Relaxed structures from a DFT study of interstitial Mo in Si (Fd-3m); neutral

They can include metastable forms, forms that only their symmetry keeps from distorting, and reference structures, such as a clean host or a free molecule. Many lattices were held, and may come from another functional.

A supercell with the defect (1 Mo and 64 Si atoms), relaxed in r2SCAN:
65
Lattice="0 0 10.8796 0 -10.8796 0 10.8796 0 0" pbc="T T T"
Si 0.727 -10.246 0.727
Si 6.124 -10.206 0.687
Si 3.396 -7.473 0.687
Si 8.793 -7.433 0.727
Si 0.687 -4.764 0.687
Si 6.114 -4.753 0.67
Si 3.406 -2.046 0.67
Si 8.833 -2.035 0.687
Si 4.76 -8.84 2.035
Si 2.045 -6.114 2.045
Si 4.76 -3.4 2.041
Si 10.2 -3.4 2.035
Si 7.475 -0.685 2.045
Si 10.2 -8.84 2.068
Si 7.453 -6.092 2.067
Si 2.068 -0.707 2.067
Si 3.406 -10.19 3.406
Si 8.833 -10.206 3.395
Si 0.687 -7.473 3.395
Si 6.114 -7.489 3.406
Si 3.401 -4.759 3.401
Si 8.85 -4.753 3.406
Si 0.671 -2.046 3.406
Si 6.119 -2.041 3.401
Si 2.036 -8.839 4.76
Si 7.484 -8.84 4.76
Si 4.76 -6.119 4.76
Si 10.2 -6.124 4.76
Si 2.041 -3.4 4.76
Si 7.479 -3.4 4.76
Si 4.76 -0.68 4.76
Si 10.2 -0.675 4.76
Si 0.687 -10.206 6.124
Si 6.114 -10.19 6.113
Si 3.406 -7.489 6.113
Si 8.833 -7.473 6.124
Si 0.67 -4.753 6.113
Si 6.119 -4.759 6.119
Si 3.401 -2.041 6.119
Si 8.85 -2.046 6.113
Si 4.76 -8.839 7.484
Si 10.2 -8.84 7.451
Si 2.068 -6.092 7.452
Si 7.475 -6.114 7.474
Si 4.76 -3.4 7.479
Si 10.2 -3.4 7.484
Si 2.045 -0.685 7.474
Si 7.452 -0.707 7.452
Si 3.396 -10.206 8.833
Si 8.793 -10.247 8.793
Si 6.125 -7.473 8.833
Si 0.727 -7.433 8.793
Si 3.406 -4.753 8.849
Si 8.833 -4.764 8.833
Si 0.687 -2.035 8.833
Si 6.114 -2.046 8.849
Si 2.069 -8.84 10.2
Si 7.452 -8.84 10.2
Mo 10.2 -8.839 10.199
Si 4.76 -6.124 10.2
Si 10.2 -6.091 10.2
Si 2.036 -3.4 10.2
Si 7.484 -3.4 10.2
Si 4.76 -0.675 10.2
Si 10.2 -0.708 10.2

A supercell with the defect (1 Mo and 216 Si atoms), relaxed in r2SCAN:
217
Lattice="0 0 16.3194 0 -16.3194 0 16.3194 0 0" pbc="T T T"
Si 0.728 -15.687 0.729
Si 6.118 -15.638 0.678
Si 11.565 -15.648 0.688
Si 3.396 -12.909 0.69
Si 8.842 -12.921 0.678
Si 14.234 -12.874 0.725
Si 0.689 -10.205 0.688
Si 6.122 -10.199 0.681
Si 11.55 -10.19 0.669
Si 3.401 -7.478 0.68
Si 8.838 -7.478 0.678
Si 14.281 -7.482 0.678
Si 0.679 -4.758 0.678
Si 6.123 -4.763 0.678
Si 11.559 -4.762 0.681
Si 3.411 -2.051 0.669
Si 8.838 -2.041 0.68
Si 14.269 -2.036 0.69
Si 4.761 -14.274 2.039
Si 10.199 -14.284 2.038
Si 2.047 -11.551 2.049
Si 7.482 -11.56 2.04
Si 4.761 -8.838 2.04
Si 10.196 -8.836 2.04
Si 15.644 -8.839 2.038
Si 2.039 -6.117 2.039
Si 7.48 -6.12 2.041
Si 12.92 -6.122 2.04
Si 4.764 -3.405 2.041
Si 10.198 -3.401 2.04
Si 15.634 -3.401 2.039
Si 7.477 -0.679 2.039
Si 12.911 -0.687 2.049
Si 15.641 -14.281 2.07
Si 12.892 -11.532 2.068
Si 2.07 -0.71 2.067
Si 3.409 -15.63 3.408
Si 8.838 -15.641 3.4
Si 14.271 -15.648 3.394
Si 0.689 -12.911 3.394
Si 6.122 -12.919 3.4
Si 11.55 -12.93 3.409
Si 3.405 -10.195 3.405
Si 8.84 -10.2 3.399
Si 14.29 -10.19 3.409
Si 0.681 -7.478 3.4
Si 6.121 -7.479 3.399
Si 11.56 -7.48 3.399
Si 3.4 -4.76 3.399
Si 8.839 -4.761 3.399
Si 14.278 -4.762 3.4
Si 0.671 -2.049 3.408
Si 6.12 -2.04 3.399
Si 11.555 -2.045 3.405
Si 2.039 -14.274 4.761
Si 7.479 -14.279 4.76
Si 12.921 -14.284 4.761
Si 4.761 -11.559 4.762
Si 10.196 -11.559 4.763
Si 15.644 -11.561 4.761
Si 2.039 -8.837 4.762
Si 7.479 -8.839 4.76
Si 12.919 -8.836 4.763
Si 4.76 -6.12 4.76
Si 10.199 -6.12 4.76
Si 15.639 -6.119 4.76
Si 2.04 -3.403 4.763
Si 7.48 -3.4 4.76
Si 12.919 -3.401 4.762
Si 4.763 -0.68 4.763
Si 10.197 -0.679 4.762
Si 15.634 -0.679 4.76
Si 0.679 -15.638 6.117
Si 6.122 -15.639 6.121
Si 11.56 -15.641 6.121
Si 3.401 -12.919 6.121
Si 8.838 -12.921 6.121
Si 14.281 -12.921 6.117
Si 0.681 -10.2 6.121
Si 6.121 -10.2 6.12
Si 11.56 -10.2 6.12
Si 3.4 -7.479 6.12
Si 8.84 -7.48 6.119
Si 14.281 -7.478 6.121
Si 0.68 -4.762 6.121
Si 6.12 -4.76 6.119
Si 11.56 -4.761 6.12
Si 3.4 -2.04 6.12
Si 8.839 -2.04 6.12
Si 14.279 -2.041 6.121
Si 4.76 -14.279 7.48
Si 10.199 -14.279 7.48
Si 15.639 -14.279 7.48
Si 2.039 -11.56 7.482
Si 7.48 -11.559 7.479
Si 12.92 -11.56 7.477
Si 4.76 -8.839 7.48
Si 10.199 -8.839 7.48
Si 15.639 -8.839 7.48
Si 2.04 -6.119 7.48
Si 7.48 -6.12 7.48
Si 12.919 -6.12 7.479
Si 4.76 -3.4 7.48
Si 10.199 -3.4 7.48
Si 15.639 -3.4 7.48
Si 2.039 -0.679 7.477
Si 7.479 -0.68 7.48
Si 12.92 -0.679 7.482
Si 3.4 -15.64 8.838
Si 8.838 -15.639 8.838
Si 14.281 -15.638 8.841
Si 0.679 -12.921 8.841
Si 6.123 -12.921 8.837
Si 11.559 -12.919 8.837
Si 3.4 -10.2 8.839
Si 8.839 -10.2 8.839
Si 14.278 -10.199 8.837
Si 0.68 -7.478 8.838
Si 6.12 -7.48 8.839
Si 11.56 -7.479 8.839
Si 3.4 -4.76 8.839
Si 8.84 -4.76 8.839
Si 14.281 -4.763 8.837
Si 0.681 -2.04 8.838
Si 6.12 -2.04 8.839
Si 11.56 -2.04 8.839
Si 2.037 -14.284 10.199
Si 7.48 -14.279 10.199
Si 12.92 -14.274 10.199
Si 4.764 -11.559 10.195
Si 10.198 -11.559 10.198
Si 15.634 -11.56 10.198
Si 2.04 -8.836 10.197
Si 7.48 -8.839 10.2
Si 12.919 -8.838 10.198
Si 4.76 -6.12 10.2
Si 10.199 -6.12 10.2
Si 15.639 -6.12 10.199
Si 2.039 -3.401 10.199
Si 7.48 -3.4 10.2
Si 12.919 -3.405 10.195
Si 4.761 -0.679 10.199
Si 10.196 -0.68 10.197
Si 15.644 -0.678 10.199
Si 11.551 -15.63 11.55
Si 3.411 -12.93 11.548
Si 0.671 -10.191 11.55
Si 14.29 -2.051 11.548
Si 0.686 -15.645 11.566
Si 6.122 -15.64 11.559
Si 8.838 -12.919 11.558
Si 14.269 -12.909 11.564
Si 6.12 -10.2 11.559
Si 11.555 -10.195 11.555
Si 3.4 -7.48 11.559
Si 8.839 -7.479 11.559
Si 14.279 -7.478 11.558
Si 0.681 -4.762 11.559
Si 6.12 -4.76 11.559
Si 11.56 -4.76 11.559
Si 3.403 -2.043 11.556
Si 8.84 -2.04 11.559
Si 4.76 -14.284 12.922
Si 10.199 -14.274 12.921
Si 15.634 -14.274 12.892
Si 7.477 -11.56 12.92
Si 12.911 -11.551 12.913
Si 2.07 -11.532 12.889
Si 4.763 -8.836 12.919
Si 10.197 -8.838 12.92
Si 15.634 -8.839 12.921
Si 2.039 -6.122 12.92
Si 7.479 -6.119 12.919
Si 12.92 -6.117 12.92
Si 4.76 -3.401 12.92
Si 10.196 -3.403 12.919
Si 15.644 -3.4 12.922
Si 2.045 -0.685 12.915
Si 7.482 -0.679 12.92
Si 12.892 -0.71 12.889
Si 14.231 -15.687 14.232
Si 0.728 -12.871 14.232
Si 3.393 -15.645 14.274
Si 8.843 -15.638 14.28
Si 6.118 -12.921 14.281
Si 11.565 -12.911 14.271
Si 3.409 -10.191 14.289
Si 8.838 -10.2 14.278
Si 14.271 -10.205 14.271
Si 0.679 -7.483 14.28
Si 6.122 -7.478 14.279
Si 11.56 -7.478 14.278
Si 3.4 -4.762 14.278
Si 8.838 -4.762 14.279
Si 14.281 -4.758 14.281
Si 0.685 -2.033 14.274
Si 6.122 -2.04 14.278
Si 11.551 -2.049 14.289
Si 2.068 -14.274 15.645
Si 7.48 -14.279 15.64
Si 12.89 -14.281 15.638
Mo 15.635 -14.275 15.644
Si 4.761 -11.56 15.645
Si 10.199 -11.561 15.635
Si 15.641 -11.53 15.638
Si 2.039 -8.839 15.645
Si 7.479 -8.839 15.64
Si 12.921 -8.839 15.635
Si 4.76 -6.12 15.639
Si 10.199 -6.119 15.64
Si 15.639 -6.12 15.64
Si 2.037 -3.4 15.635
Si 7.48 -3.4 15.639
Si 12.92 -3.401 15.645
Si 4.76 -0.678 15.635
Si 10.199 -0.679 15.645
Si 15.634 -0.708 15.645

A supercell with the defect (1 Mo and 64 Si atoms), relaxed in HSE06 with r2SCAN's correction to the forces for the k-mesh:
65
Lattice="0 0 10.8634 0 -10.8634 0 10.8634 0 0" pbc="T T T"
Si 0.726 -10.231 0.722
Si 6.116 -10.191 0.683
Si 3.39 -7.464 0.684
Si 8.78 -7.422 0.724
Si 0.686 -4.759 0.683
Si 6.105 -4.747 0.668
Si 3.401 -2.043 0.669
Si 8.821 -2.033 0.683
Si 4.752 -8.826 2.032
Si 2.04 -6.105 2.042
Si 4.751 -3.393 2.038
Si 10.184 -3.394 2.032
Si 7.463 -0.682 2.042
Si 10.183 -8.825 2.063
Si 7.438 -6.081 2.067
Si 2.062 -0.705 2.066
Si 3.401 -10.175 3.4
Si 8.822 -10.191 3.388
Si 0.686 -7.464 3.388
Si 6.105 -7.48 3.4
Si 3.397 -4.753 3.395
Si 8.837 -4.747 3.4
Si 0.669 -2.044 3.4
Si 6.111 -2.038 3.395
Si 2.03 -8.825 4.754
Si 7.473 -8.826 4.753
Si 4.751 -6.109 4.754
Si 10.184 -6.115 4.753
Si 2.036 -3.394 4.753
Si 7.467 -3.393 4.754
Si 4.752 -0.678 4.753
Si 10.183 -0.673 4.754
Si 0.686 -10.192 6.115
Si 6.105 -10.175 6.103
Si 3.401 -7.479 6.104
Si 8.822 -7.464 6.115
Si 6.111 -4.753 6.109
Si 0.669 -4.747 6.103
Si 3.397 -2.039 6.108
Si 8.836 -2.043 6.104
Si 10.184 -8.827 7.442
Si 2.063 -6.081 7.442
Si 7.438 -0.705 7.442
Si 4.751 -8.825 7.475
Si 7.463 -6.106 7.465
Si 4.752 -3.394 7.47
Si 10.183 -3.393 7.475
Si 2.041 -0.683 7.464
Si 3.39 -10.192 8.819
Si 8.783 -10.232 8.779
Si 6.117 -7.464 8.819
Si 0.726 -7.425 8.779
Si 8.822 -4.759 8.819
Si 3.402 -4.747 8.836
Si 0.686 -2.032 8.819
Si 6.105 -2.044 8.836
Si 2.063 -8.826 10.184
Si 7.441 -8.825 10.186
Mo 10.184 -8.826 10.184
Si 4.752 -6.115 10.185
Si 10.183 -6.083 10.186
Si 2.03 -3.393 10.185
Si 7.472 -3.394 10.185
Si 4.751 -0.673 10.185
Si 10.184 -0.705 10.184

A supercell with the defect (1 Mo and 64 Si atoms), relaxed in PBEsol with r2SCAN's correction to the forces for the k-mesh:
65
Lattice="0 0 10.8716 0 -10.8716 0 10.8716 0 0" pbc="T T T"
Si 0.733 -10.246 0.735
Si 6.125 -10.199 0.685
Si 3.389 -7.466 0.687
Si 8.784 -7.425 0.728
Si 0.687 -4.766 0.685
Si 6.109 -4.751 0.665
Si 3.409 -2.05 0.662
Si 8.825 -2.03 0.687
Si 4.754 -8.832 2.031
Si 2.044 -6.106 2.048
Si 4.757 -3.398 2.04
Si 10.191 -3.396 2.031
Si 7.465 -0.685 2.048
Si 10.194 -8.835 2.057
Si 7.442 -6.083 2.07
Si 2.074 -0.715 2.067
Si 3.404 -10.182 3.401
Si 8.828 -10.199 3.387
Si 0.687 -7.469 3.387
Si 6.109 -7.488 3.403
Si 3.399 -4.754 3.399
Si 8.847 -4.751 3.403
Si 0.669 -2.046 3.401
Si 6.113 -2.041 3.399
Si 2.029 -8.833 4.756
Si 7.481 -8.832 4.758
Si 4.757 -6.113 4.756
Si 10.191 -6.123 4.757
Si 2.038 -3.394 4.759
Si 7.472 -3.398 4.756
Si 4.753 -0.68 4.759
Si 10.192 -0.67 4.756
Si 0.682 -10.195 6.125
Si 6.11 -10.182 6.108
Si 3.409 -7.492 6.103
Si 8.825 -7.467 6.124
Si 0.669 -4.752 6.108
Si 6.113 -4.754 6.113
Si 3.396 -2.037 6.116
Si 8.85 -2.05 6.103
Si 2.074 -6.086 7.438
Si 7.445 -0.715 7.438
Si 4.756 -8.833 7.484
Si 10.186 -8.827 7.462
Si 7.465 -6.106 7.469
Si 4.753 -3.394 7.474
Si 10.192 -3.397 7.483
Si 2.04 -0.681 7.472
Si 3.387 -10.195 8.83
Si 8.777 -10.247 8.778
Si 6.125 -7.469 8.826
Si 0.734 -7.418 8.779
Si 3.404 -4.752 8.843
Si 8.828 -4.766 8.826
Si 0.682 -2.028 8.83
Si 6.11 -2.046 8.843
Si 2.05 -8.827 10.198
Si 7.455 -8.835 10.19
Mo 10.191 -8.832 10.192
Si 4.755 -6.123 10.193
Si 10.194 -6.096 10.19
Si 2.029 -3.397 10.192
Si 7.481 -3.396 10.193
Si 4.756 -0.67 10.192
Si 10.186 -0.692 10.198
